Computed properties of C6H4INO (P21)

This crystal was modelled from C6H4BrNO (P21) by replacing Br by I.

How was it computed?
Our DFT code relaxed the cell in r2SCAN+D3(BJ), with our DFT code's soft PAW datasets, plane waves to 500 eV, Gaussian smearing of 0.02 eV. That geometry also served for G0W0@r2SCAN (VASP).

Computing times, on virtual CPUs of a shared AMD EPYC server
Method | k-points | One run
r2SCAN+D3(BJ) (our DFT code) | 3×6×2 | 92 s on 1 CPU
r2SCAN+D3(BJ) (GPAW) | 3×6×2 | not given
r2SCAN (VASP) | 3×6×2 | not given
HSE06+D3 (VASP) | 2×5×2 | not given
CAM-B3LYP (VASP) | 2×3×1 | not given
G0W0@r2SCAN (VASP) | 2×3×2 | not given
One run is the wall time to compute the 26-atom cell from scratch, at fixed geometry with those k-points, plus any analysis of its bands, orbitals and charges, which differs between methods. Semilocal runs correct the energies, forces and stresses of HSE06+D3 (VASP) for a coarse k-mesh, and a single run's time leaves them out.

A machine-learned potential finds that this structure, once disturbed, distorts and gains at least 23 meV per atom. The G0W0@r2SCAN gap is rough, as its basis and k-mesh aren't fully converged. Spin-orbit coupling is left out of the properties listed below, though the crystal holds I. The formation energy's elemental references include diamond-cubic C and the I2 molecule.

Where are the atoms?
data_C6H4INO
_symmetry_space_group_name_H-M 'P21'
_symmetry_Int_Tables_number 4
_cell_length_a 7.802
_cell_length_b 4.041
_cell_length_c 11.194
_cell_angle_alpha 90
_cell_angle_beta 110.1
_cell_angle_gamma 90
loop_
_atom_site_label
_atom_site_fract_x
_atom_site_fract_y
_atom_site_fract_z
H1 0.2147 0.6916 0.5146
H2 0.0234 0.4887 0.6386
H3 0.491 0.6258 0.0721
H4 0.3031 0.8436 0.1948
C1 0.5353 0.0282 0.3462
C2 0.7245 0.0675 0.3952
C3 0.1696 0.452 0.6733
C4 0.2558 0.2937 0.7889
C5 0.5549 0.7514 0.1619
C6 0.45 0.871 0.2297
N1 0.4374 0.1616 0.4208
O1 0.2713 0.1539 0.3741
I1 0.0993 0.1076 0.893

What does the calculation predict?
Property | Method and value
Band gap (eV) | r2SCAN+D3(BJ) gives 0.89, G0W0@r2SCAN gives 2.12
Formation energy (eV/atom) | r2SCAN+D3(BJ) gives 0.048
Volume per atom (Å³) | r2SCAN+D3(BJ) gives 12.75

In r2SCAN+D3(BJ) the gap is nearly direct; the valence edge is mainly O p and N p; the conduction edge is mainly N p and O p. CAM-B3LYP typically makes a semiconductor's gap 2.5 eV too wide. The hybrid CAM-B3LYP in the program VASP disagrees on the band gap, giving 5.56 eV. The machine-learned potential SevenNet-l3i5+D3(BJ) has no result, as it relaxes the crystal to another structure.

What is known of its stability?
At 0 K, rVV10 in our DFT code finds no imaginary vibration at the zone centre. In r2SCAN+D3(BJ) it is unstable against its elements.